Relaxed structures: Mg2InAl3O8

Biaxial strain was applied to Mg2InAl3O8 in the (10-10) plane. Positive strain is tensile. Indices refer to the conventional cell of the ordered crystal (R-3m). On the cubic axes of the simpler crystal in which Al and In aren't told apart, (10-10) is of the type {211}. The atoms and the rest of the lattice relaxed, so that the only stress is the imposed one.

Mg2InAl3O8 (R-3m), -1.5% biaxial strain in the (10-10) plane, relaxed in PBEsol (VASP):
{"group": "C2/m", "cell": {"a": 10.186, "b": 5.725, "c": 5.908, "beta": 124.44}, "sites": [["Al", "2c", 0, 0, 0.5], ["Al", "4f", 0.25, 0.25, 0.5], ["In", "2a", 0, 0, 0], ["Mg", "4i", 0.1241, 0.5, 0.8677], ["O", "4i", 0.2381, 0, 0.7175], ["O", "4i", 0.2496, 0.5, 0.7116], ["O", "8j", 0.0211, 0.2355, 0.294]]}

Mg2InAl3O8 (R-3m), -3% biaxial strain in the (10-10) plane, relaxed in PBEsol (VASP):
{"group": "C2/m", "cell": {"a": 10.266, "b": 5.638, "c": 5.841, "beta": 124.39}, "sites": [["Al", "2c", 0, 0, 0.5], ["Al", "4e", 0.25, 0.25, 0], ["In", "2a", 0, 0, 0], ["Mg", "4i", 0.1248, 0.5, 0.384], ["O", "4i", 0.2381, 0, 0.7569], ["O", "4i", 0.2481, 0, 0.2122], ["O", "8j", 0.0225, 0.2382, 0.7486]]}

Mg2InAl3O8 (R-3m), -4.5% biaxial strain in the (10-10) plane, relaxed in PBEsol (VASP):
{"group": "C2/m", "cell": {"a": 10.184, "b": 5.551, "c": 5.775, "beta": 122.88}, "sites": [["Al", "2c", 0, 0, 0.5], ["Al", "4e", 0.25, 0.25, 0], ["In", "2a", 0, 0, 0], ["Mg", "4i", 0.1254, 0.5, 0.3884], ["O", "4i", 0.2383, 0, 0.7553], ["O", "4i", 0.2454, 0, 0.2119], ["O", "8j", 0.0241, 0.2412, 0.749]]}

Mg2InAl3O8 (R-3m), -4.5% biaxial strain in the (10-10) plane, other dimensions held, relaxed in PBEsol (VASP):
{"group": "C2/m", "cell": {"a": 10.027, "b": 5.551, "c": 5.795, "beta": 125.06}, "sites": [["Al", "2c", 0, 0, 0.5], ["Al", "4e", 0.25, 0.25, 0], ["In", "2a", 0, 0, 0], ["Mg", "4i", 0.127, 0.5, 0.384], ["O", "4i", 0.2393, 0, 0.7589], ["O", "4i", 0.2488, 0.5, 0.7848], ["O", "8j", 0.0203, 0.2385, 0.7463]]}
